Relaxed structures: WSeS

The amount of Cl in WSeS was varied, by putting it in place of one Se atom (site 1 of 2) in cells of 36 and 12 atoms. In each cell the atoms and the lattice relaxed.

Cl substituting for Se (site 1 of 2) in WSeS (P-6m2), 8.33% Cl, relaxed in PBE+D3(BJ) (GPAW):
{"group": "P31m", "cell": {"a": 5.547, "c": 24.91}, "sites": [["Cl", "1a", 0, 0, 0.0669], ["S", "1a", 0, 0, 0.1947], ["S", "1a", 0, 0, 0.5541], ["S", "2b", "1/3", "2/3", 0.1962], ["S", "2b", "1/3", "2/3", 0.5541], ["S", "3c", 0, 0.3332, 0.3123], ["S", "3c", 0, 0.3334, 0.4374], ["Se", "1a", 0, 0, 0.6854], ["Se", "2b", "1/3", "2/3", 0.0627], ["Se", "2b", "1/3", "2/3", 0.6854], ["Se", "3c", 0, 0.3328, 0.9444], ["Se", "3c", 0, 0.3335, 0.8066], ["W", "1a", 0, 0, 0.3749], ["W", "1a", 0, 0, 0.8753], ["W", "2b", "1/3", "2/3", 0.3748], ["W", "2b", "1/3", "2/3", 0.8755], ["W", "3c", 0, 0.3333, 0.6162], ["W", "3c", 0, 0.3385, 0.1336]]}

Cl substituting for Se (site 1 of 2) in WSeS (P-6m2), 25% Cl, spin-polarized, relaxed in PBE+D3(BJ) (GPAW):
12
Lattice="3.1913 0 0 -1.5956 2.7637 0 0 0 25.1156" pbc="T T T"
Se 1.596 0.921 1.462
W 0 1.842 3.182
Se 1.596 0.921 4.901
Se 0 1.842 7.922
W 1.596 0.921 9.65
S 0 1.842 11.201
S 1.596 0.921 14.106
W 0 1.842 15.669
S 1.596 0.921 17.231
S 0 1.842 20.175
W 1.596 0.921 21.693
Cl 0 1.842 23.501
